Relaxed structures: Hf5CuSb3

One point defect at a time was put into Hf5CuSb3: Hf-on-Cu antisite; Hf-on-Sb antisite; Hf vacancy (7-fold site). The perfect cell has 36 atoms. Its lattice was held, and the atoms relaxed.

A neutral Hf-on-Cu antisite in Hf5CuSb3 (P63/mcm), 36-atom cell, relaxed in r2SCAN:
{"group": "P-31m", "cell": {"a": 8.532, "c": 11.45}, "sites": [["Cu", "1b", 0, 0, 0.5], ["Cu", "2e", 0, 0, 0.2464], ["Hf", "1a", 0, 0, 0], ["Hf", "2c", "1/3", "2/3", 0], ["Hf", "2d", "1/3", "2/3", 0.5], ["Hf", "4h", "1/3", "2/3", 0.2485], ["Hf", "6k", 0, 0.2589, 0.6249], ["Hf", "6k", 0, 0.2871, 0.1334], ["Sb", "6k", 0, 0.3715, 0.8773], ["Sb", "6k", 0, 0.3906, 0.3773]]}

A neutral Hf-on-Cu antisite in Hf5CuSb3 (P63/mcm), 36-atom cell, relaxed in PBEsol:
{"group": "P-31m", "cell": {"a": 8.465, "c": 11.371}, "sites": [["Cu", "1b", 0, 0, 0.5], ["Cu", "2e", 0, 0, 0.2462], ["Hf", "1a", 0, 0, 0], ["Hf", "2c", "1/3", "2/3", 0], ["Hf", "2d", "1/3", "2/3", 0.5], ["Hf", "4h", "1/3", "2/3", 0.2487], ["Hf", "6k", 0, 0.2607, 0.6253], ["Hf", "6k", 0, 0.287, 0.133], ["Sb", "6k", 0, 0.372, 0.8773], ["Sb", "6k", 0, 0.3895, 0.3777]]}

A neutral Hf-on-Sb antisite in Hf5CuSb3 (P63/mcm), 36-atom cell, relaxed in r2SCAN:
{"group": "Amm2", "cell": {"a": 11.45, "b": 14.777, "c": 8.532}, "sites": [["Cu", "4c", 0.1153, 0, 0.9852], ["Cu", "4c", 0.3823, 0, 0.0005], ["Hf", "2a", 0, 0, 0.2602], ["Hf", "2a", 0, 0, 0.6113], ["Hf", "2b", 0.5, 0, 0.2651], ["Hf", "4c", 0.2525, 0, 0.7442], ["Hf", "4d", 0, 0.1357, 0.8612], ["Hf", "4e", 0.5, 0.1338, 0.8667], ["Hf", "8f", 0.1242, 0.1698, 0.504], ["Hf", "8f", 0.2525, 0.1263, 0.1319], ["Hf", "8f", 0.376, 0.1659, 0.4988], ["Sb", "2b", 0.5, 0, 0.614], ["Sb", "4c", 0.2372, 0, 0.3988], ["Sb", "4d", 0, 0.1887, 0.1921], ["Sb", "4e", 0.5, 0.1926, 0.1912], ["Sb", "8f", 0.2524, 0.1953, 0.8078]]}

A neutral Hf-on-Sb antisite in Hf5CuSb3 (P63/mcm), 36-atom cell, relaxed in PBEsol:
{"group": "Amm2", "cell": {"a": 11.371, "b": 14.662, "c": 8.465}, "sites": [["Cu", "4c", 0.1182, 0, 0.0003], ["Cu", "4c", 0.3841, 0, 0.9865], ["Hf", "2a", 0, 0, 0.2667], ["Hf", "2b", 0.5, 0, 0.2613], ["Hf", "2b", 0.5, 0, 0.6107], ["Hf", "4c", 0.2477, 0, 0.7425], ["Hf", "4d", 0, 0.1343, 0.8661], ["Hf", "4e", 0.5, 0.1358, 0.8607], ["Hf", "8f", 0.1241, 0.166, 0.4989], ["Hf", "8f", 0.2481, 0.1275, 0.1323], ["Hf", "8f", 0.3757, 0.1695, 0.5044], ["Sb", "2a", 0, 0, 0.6146], ["Sb", "4c", 0.2612, 0, 0.3969], ["Sb", "4d", 0, 0.1923, 0.191], ["Sb", "4e", 0.5, 0.1888, 0.1921], ["Sb", "8f", 0.2476, 0.195, 0.808]]}

A neutral Hf vacancy (7-fold site) in Hf5CuSb3 (P63/mcm), 36-atom cell, relaxed in r2SCAN:
{"group": "Amm2", "cell": {"a": 11.45, "b": 14.777, "c": 8.532}, "sites": [["Cu", "4c", 0.1121, 0, 0.0137], ["Cu", "4c", 0.3802, 0, 0.001], ["Hf", "2b", 0.5, 0, 0.2703], ["Hf", "4c", 0.241, 0, 0.7468], ["Hf", "4d", 0, 0.1342, 0.8524], ["Hf", "4e", 0.5, 0.1341, 0.8729], ["Hf", "8f", 0.1242, 0.1696, 0.5012], ["Hf", "8f", 0.2561, 0.1313, 0.1288], ["Hf", "8f", 0.3748, 0.1651, 0.5008], ["Sb", "2a", 0, 0, 0.5954], ["Sb", "2b", 0.5, 0, 0.6221], ["Sb", "4c", 0.2487, 0, 0.3826], ["Sb", "4d", 0, 0.1746, 0.1871], ["Sb", "4e", 0.5, 0.1938, 0.196], ["Sb", "8f", 0.249, 0.1944, 0.8051]]}

A neutral Hf vacancy (7-fold site) in Hf5CuSb3 (P63/mcm), 36-atom cell, relaxed in PBEsol:
{"group": "Amm2", "cell": {"a": 11.371, "b": 14.662, "c": 8.465}, "sites": [["Cu", "4c", 0.1202, 0, 0.0007], ["Cu", "4c", 0.3878, 0, 0.0155], ["Hf", "2a", 0, 0, 0.271], ["Hf", "4c", 0.2591, 0, 0.7451], ["Hf", "4d", 0, 0.1345, 0.8716], ["Hf", "4e", 0.5, 0.1341, 0.8516], ["Hf", "8f", 0.1251, 0.1651, 0.5006], ["Hf", "8f", 0.2444, 0.132, 0.1297], ["Hf", "8f", 0.3757, 0.17, 0.5016], ["Sb", "2a", 0, 0, 0.6216], ["Sb", "2b", 0.5, 0, 0.5936], ["Sb", "4c", 0.2524, 0, 0.3825], ["Sb", "4d", 0, 0.1935, 0.1954], ["Sb", "4e", 0.5, 0.1739, 0.1878], ["Sb", "8f", 0.2507, 0.1941, 0.8056]]}
